Relaxed structures: LiInP

In LiInP, every P atom was replaced by As or Sb. Each began in the structure of LiInP, and the atoms and the lattice relaxed within its symmetry.

LiInP (P-3m1), relaxed in PBEsol+D3(BJ) (SIESTA):
{"group": "P-3m1", "cell": {"a": 4.019, "c": 8.637}, "sites": [["In", "2c", 0, 0, 0.3409], ["Li", "2d", "1/3", "2/3", 0.0907], ["P", "2d", "1/3", "2/3", 0.7981]]}

LiInAs (P-3m1), relaxed in PBEsol+D3(BJ) (SIESTA):
{"group": "P-3m1", "cell": {"a": 4.158, "c": 8.778}, "sites": [["As", "2d", "1/3", "2/3", 0.7974], ["In", "2c", 0, 0, 0.3435], ["Li", "2d", "1/3", "2/3", 0.0929]]}
